Relaxed structures: MgCuAl2

Films of MgCuAl2 with (001) faces were cut to different thicknesses. Each has the bulk's composition, and bare surfaces. The in-plane lattice was held at the bulk's, and all atoms relaxed.

MgCuAl2 (Cmcm), relaxed in PBEsol (GPAW):
{"group": "Cmcm", "cell": {"a": 3.988, "b": 9.234, "c": 7.057}, "sites": [["Al", "8f", 0, 0.3555, 0.5548], ["Cu", "4c", 0, 0.2199, 0.25], ["Mg", "4c", 0, 0.0647, 0.75]]}

The (001) surface of MgCuAl2 (Cmcm), 3.5 Å film, relaxed in PBEsol (GPAW):
4
Lattice="3.9874 0 0 -1.9937 4.6172 0 0 0 15.7507" pbc="T T F"
Al 0 3.281 6.569
Mg 0 0.601 7.875
Cu 1.994 2.583 7.875
Al 0 3.281 9.181

The (001) surface of MgCuAl2 (Cmcm), 7.0 Å film, relaxed in PBEsol (GPAW):
8
Lattice="3.9874 0 0 -1.9937 4.6172 0 0 0 19.2753" pbc="T T F"
Al 0 3.173 6.611
Mg 0 0.527 7.792
Cu 1.994 2.5 7.798
Al 0 3.275 9.31
Al 1.994 1.342 9.965
Cu 0 2.117 11.477
Mg 1.994 4.091 11.483
Al 1.994 1.444 12.664

The (001) surface of MgCuAl2 (Cmcm), 10.6 Å film, relaxed in PBEsol (GPAW):
12
Lattice="3.9874 0 0 -1.9937 4.6172 0 0 0 22.7999" pbc="T T F"
Al 0 3.33 6.526
Mg 0 0.606 7.706
Cu 1.994 2.554 7.75
Al 0 3.255 9.249
Al 1.994 1.332 9.962
Cu 0 2.042 11.4
Mg 1.994 4.019 11.4
Al 1.994 1.332 12.838
Al 0 3.255 13.551
Cu 1.994 2.554 15.05
Mg 0 0.606 15.094
Al 0 3.33 16.274

The (001) surface of MgCuAl2 (Cmcm), 14.1 Å film, relaxed in PBEsol (GPAW):
16
Lattice="3.9874 0 0 -1.9937 4.6172 0 0 0 26.3245" pbc="T T F"
Al 0 3.46 6.491
Mg 0 0.714 7.658
Cu 1.994 2.663 7.721
Al 0 3.323 9.213
Al 1.994 1.408 9.924
Cu 0 2.083 11.354
Mg 1.994 4.06 11.375
Al 1.994 1.347 12.766
Al 0 3.27 13.559
Mg 0 0.557 14.95
Cu 1.994 2.535 14.971
Al 0 3.21 16.401
Al 1.994 1.294 17.112
Cu 0 1.954 18.604
Mg 1.994 3.903 18.666
Al 1.994 1.157 19.833
